Relaxed structures: Nb2AlC

Films of Nb2AlC with (11-20) faces were cut to different thicknesses. Each has the bulk's composition, and bare surfaces. Indices refer to the conventional cell of the ordered crystal (P63/mmc). The in-plane lattice was held at the bulk's, and all atoms relaxed.

The (11-20) surface of Nb2AlC (P63/mmc), 4.6 Å film, relaxed in PBEsol (GPAW):
24
Lattice="13.8362 0 0 0 5.3473 0 0 0 16.0872" pbc="T T F"
Al 3.459 0.712 6.632
Nb 8.039 0.954 6.577
Nb 12.716 0.954 6.577
C 0 2.674 6.551
C 6.918 2.674 6.551
Nb 1.121 4.393 6.577
Nb 5.797 4.393 6.577
Al 10.377 4.635 6.632
C 0 0 8.044
C 6.918 0 8.044
Nb 1.245 1.767 8.044
Nb 5.673 1.767 8.044
Al 10.377 1.785 8.044
Al 3.459 3.562 8.044
Nb 8.163 3.58 8.044
Nb 12.591 3.58 8.044
Al 3.459 0.712 9.455
Nb 8.039 0.954 9.51
Nb 12.716 0.954 9.51
C 0 2.674 9.537
C 6.918 2.674 9.537
Nb 1.121 4.393 9.51
Nb 5.797 4.393 9.51
Al 10.377 4.635 9.455

The (11-20) surface of Nb2AlC (P63/mmc), 6.2 Å film, relaxed in PBEsol (GPAW):
32
Lattice="13.8362 0 0 0 5.3473 0 0 0 17.6308" pbc="T T F"
Nb 8.037 0.965 6.541
Nb 12.717 0.965 6.541
C 0 2.674 6.546
C 6.918 2.674 6.546
Nb 1.119 4.382 6.541
Nb 5.799 4.382 6.541
Al 3.459 0.658 6.845
Al 10.377 4.689 6.845
Al 10.377 1.87 7.863
Al 3.459 3.478 7.863
C 0 0 8.032
C 6.918 0 8.032
Nb 1.217 1.77 8.063
Nb 5.701 1.77 8.063
Nb 8.135 3.577 8.063
Nb 12.619 3.577 8.063
Nb 8.135 0.903 9.568
Nb 12.619 0.903 9.568
C 0 2.674 9.599
C 6.918 2.674 9.599
Nb 1.217 4.444 9.568
Nb 5.701 4.444 9.568
Al 3.459 0.804 9.768
Al 10.377 4.543 9.768
Al 10.377 2.015 10.785
Al 3.459 3.332 10.785
C 0 0 11.085
C 6.918 0 11.085
Nb 1.119 1.709 11.09
Nb 5.799 1.709 11.09
Nb 8.037 3.639 11.09
Nb 12.717 3.639 11.09

The (11-20) surface of Nb2AlC (P63/mmc), 7.7 Å film, relaxed in PBEsol (GPAW):
40
Lattice="13.8362 0 0 0 5.3473 0 0 0 19.1745" pbc="T T F"
C 0 2.674 6.511
C 6.918 2.674 6.511
Nb 8.127 1.007 6.596
Nb 12.627 1.007 6.596
Nb 1.209 4.34 6.596
Nb 5.709 4.34 6.596
Al 3.459 0.737 6.735
Al 10.377 4.61 6.735
C 0 0 7.989
C 6.918 0 7.989
Nb 1.216 1.767 8.014
Nb 5.703 1.767 8.014
Al 10.377 1.81 8.015
Al 3.459 3.538 8.015
Nb 8.134 3.58 8.014
Nb 12.621 3.58 8.014
Al 3.459 0.904 9.587
Nb 8.116 0.888 9.587
Nb 12.638 0.888 9.587
C 0 2.674 9.587
C 6.918 2.674 9.587
Al 10.377 4.444 9.587
Nb 1.198 4.46 9.587
Nb 5.72 4.46 9.587
C 0 0 11.186
C 6.918 0 11.186
Nb 1.216 1.767 11.161
Nb 5.703 1.767 11.161
Al 10.377 1.81 11.16
Al 3.459 3.538 11.16
Nb 8.134 3.58 11.161
Nb 12.621 3.58 11.161
Al 3.459 0.737 12.44
Al 10.377 4.61 12.44
Nb 8.127 1.007 12.579
Nb 12.627 1.007 12.579
Nb 1.209 4.34 12.579
Nb 5.709 4.34 12.579
C 0 2.674 12.663
C 6.918 2.674 12.663
